Relaxed structures: Rh7Ga

In Rh7Ga, one Ga atom in 4 was replaced by Al, Zn or Cd. All runs used one cell of 32 atoms, in which the atoms and the lattice relaxed.

Rh7Ga (Fm-3m), relaxed in r2SCAN+D3(BJ)-ATM:
{"group": "Fm-3m", "cell": {"a": 7.582}, "sites": [["Ga", "4b", 0, 0, 0.5], ["Rh", "4a", 0, 0, 0], ["Rh", "24d", 0, 0.25, 0.25]]}

Rh7Ga (Fm-3m), relaxed in HSE12s:
{"group": "Fm-3m", "cell": {"a": 7.537}, "sites": [["Ga", "4b", 0, 0, 0.5], ["Rh", "4a", 0, 0, 0], ["Rh", "24d", 0, 0.25, 0.25]]}

Rh7Ga (Fm-3m), relaxed in HSE06:
{"group": "Fm-3m", "cell": {"a": 7.561}, "sites": [["Ga", "4b", 0, 0, 0.5], ["Rh", "4a", 0, 0, 0], ["Rh", "24d", 0, 0.25, 0.25]]}

Al substituting for Ga in Rh7Ga (Fm-3m), 1 in 4, relaxed in r2SCAN:
{"group": "Pm-3m", "cell": {"a": 7.595}, "sites": [["Al", "1b", 0.5, 0.5, 0.5], ["Ga", "3d", 0, 0, 0.5], ["Rh", "1a", 0, 0, 0], ["Rh", "3c", 0, 0.5, 0.5], ["Rh", "12i", 0, 0.2501, 0.2501], ["Rh", "12j", 0.2506, 0.2506, 0.5]]}

Al substituting for Ga in Rh7Ga (Fm-3m), 1 in 4, relaxed in PBEsol:
{"group": "Pm-3m", "cell": {"a": 7.559}, "sites": [["Al", "1b", 0.5, 0.5, 0.5], ["Ga", "3d", 0, 0, 0.5], ["Rh", "1a", 0, 0, 0], ["Rh", "3c", 0, 0.5, 0.5], ["Rh", "12i", 0, 0.2501, 0.2501], ["Rh", "12j", 0.2505, 0.2505, 0.5]]}

Al substituting for Ga in Rh7Ga (Fm-3m), 1 in 4, relaxed in r2SCAN+D3(BJ)-ATM:
{"group": "Pm-3m", "cell": {"a": 7.579}, "sites": [["Al", "1b", 0.5, 0.5, 0.5], ["Ga", "3d", 0, 0, 0.5], ["Rh", "1a", 0, 0, 0], ["Rh", "3c", 0, 0.5, 0.5], ["Rh", "12i", 0, 0.2501, 0.2501], ["Rh", "12j", 0.2506, 0.2506, 0.5]]}

Al substituting for Ga in Rh7Ga (Fm-3m), 1 in 4, relaxed in HSE12s:
{"group": "Pm-3m", "cell": {"a": 7.534}, "sites": [["Al", "1b", 0.5, 0.5, 0.5], ["Ga", "3d", 0, 0, 0.5], ["Rh", "1a", 0, 0, 0], ["Rh", "3c", 0, 0.5, 0.5], ["Rh", "12i", 0, 0.2501, 0.2501], ["Rh", "12j", 0.2508, 0.2508, 0.5]]}

Al substituting for Ga in Rh7Ga (Fm-3m), 1 in 4, relaxed in HSE06:
{"group": "Pm-3m", "cell": {"a": 7.557}, "sites": [["Al", "1b", 0.5, 0.5, 0.5], ["Ga", "3d", 0, 0, 0.5], ["Rh", "1a", 0, 0, 0], ["Rh", "3c", 0, 0.5, 0.5], ["Rh", "12i", 0, 0.2501, 0.2501], ["Rh", "12j", 0.2507, 0.2507, 0.5]]}

Zn substituting for Ga in Rh7Ga (Fm-3m), 1 in 4, relaxed in r2SCAN:
{"group": "Pm-3m", "cell": {"a": 7.595}, "sites": [["Ga", "3d", 0, 0, 0.5], ["Rh", "1a", 0, 0, 0], ["Rh", "3c", 0, 0.5, 0.5], ["Rh", "12i", 0, 0.25, 0.25], ["Rh", "12j", 0.2497, 0.2497, 0.5], ["Zn", "1b", 0.5, 0.5, 0.5]]}

Zn substituting for Ga in Rh7Ga (Fm-3m), 1 in 4, relaxed in PBEsol:
{"group": "Pm-3m", "cell": {"a": 7.558}, "sites": [["Ga", "3d", 0, 0, 0.5], ["Rh", "1a", 0, 0, 0], ["Rh", "3c", 0, 0.5, 0.5], ["Rh", "12i", 0, 0.2501, 0.2501], ["Rh", "12j", 0.2498, 0.2498, 0.5], ["Zn", "1b", 0.5, 0.5, 0.5]]}

Zn substituting for Ga in Rh7Ga (Fm-3m), 1 in 4, relaxed in r2SCAN+D3(BJ)-ATM:
{"group": "Pm-3m", "cell": {"a": 7.579}, "sites": [["Ga", "3d", 0, 0, 0.5], ["Rh", "1a", 0, 0, 0], ["Rh", "3c", 0, 0.5, 0.5], ["Rh", "12i", 0, 0.25, 0.25], ["Rh", "12j", 0.2497, 0.2497, 0.5], ["Zn", "1b", 0.5, 0.5, 0.5]]}

Zn substituting for Ga in Rh7Ga (Fm-3m), 1 in 4, relaxed in HSE12s:
{"group": "Pm-3m", "cell": {"a": 7.536}, "sites": [["Ga", "3d", 0, 0, 0.5], ["Rh", "1a", 0, 0, 0], ["Rh", "3c", 0, 0.5, 0.5], ["Rh", "12i", 0, 0.2501, 0.2501], ["Rh", "12j", 0.2494, 0.2494, 0.5], ["Zn", "1b", 0.5, 0.5, 0.5]]}

Zn substituting for Ga in Rh7Ga (Fm-3m), 1 in 4, relaxed in HSE06:
{"group": "Pm-3m", "cell": {"a": 7.559}, "sites": [["Ga", "3d", 0, 0, 0.5], ["Rh", "1a", 0, 0, 0], ["Rh", "3c", 0, 0.5, 0.5], ["Rh", "12i", 0, 0.2501, 0.2501], ["Rh", "12j", 0.2494, 0.2494, 0.5], ["Zn", "1b", 0.5, 0.5, 0.5]]}

Cd substituting for Ga in Rh7Ga (Fm-3m), 1 in 4, relaxed in r2SCAN:
{"group": "Pm-3m", "cell": {"a": 7.623}, "sites": [["Cd", "1b", 0.5, 0.5, 0.5], ["Ga", "3d", 0, 0, 0.5], ["Rh", "1a", 0, 0, 0], ["Rh", "3c", 0, 0.5, 0.5], ["Rh", "12i", 0, 0.2495, 0.2495], ["Rh", "12j", 0.245, 0.245, 0.5]]}

Cd substituting for Ga in Rh7Ga (Fm-3m), 1 in 4, relaxed in PBEsol:
{"group": "Pm-3m", "cell": {"a": 7.585}, "sites": [["Cd", "1b", 0.5, 0.5, 0.5], ["Ga", "3d", 0, 0, 0.5], ["Rh", "1a", 0, 0, 0], ["Rh", "3c", 0, 0.5, 0.5], ["Rh", "12i", 0, 0.2496, 0.2496], ["Rh", "12j", 0.2453, 0.2453, 0.5]]}

Cd substituting for Ga in Rh7Ga (Fm-3m), 1 in 4, relaxed in r2SCAN+D3(BJ)-ATM:
{"group": "Pm-3m", "cell": {"a": 7.607}, "sites": [["Cd", "1b", 0.5, 0.5, 0.5], ["Ga", "3d", 0, 0, 0.5], ["Rh", "1a", 0, 0, 0], ["Rh", "3c", 0, 0.5, 0.5], ["Rh", "12i", 0, 0.2495, 0.2495], ["Rh", "12j", 0.2451, 0.2451, 0.5]]}

Cd substituting for Ga in Rh7Ga (Fm-3m), 1 in 4, relaxed in HSE12s:
{"group": "Pm-3m", "cell": {"a": 7.564}, "sites": [["Cd", "1b", 0.5, 0.5, 0.5], ["Ga", "3d", 0, 0, 0.5], ["Rh", "1a", 0, 0, 0], ["Rh", "3c", 0, 0.5, 0.5], ["Rh", "12i", 0, 0.2496, 0.2496], ["Rh", "12j", 0.245, 0.245, 0.5]]}

Cd substituting for Ga in Rh7Ga (Fm-3m), 1 in 4, relaxed in HSE06:
{"group": "Pm-3m", "cell": {"a": 7.586}, "sites": [["Cd", "1b", 0.5, 0.5, 0.5], ["Ga", "3d", 0, 0, 0.5], ["Rh", "1a", 0, 0, 0], ["Rh", "3c", 0, 0.5, 0.5], ["Rh", "12i", 0, 0.2496, 0.2496], ["Rh", "12j", 0.2451, 0.2451, 0.5]]}
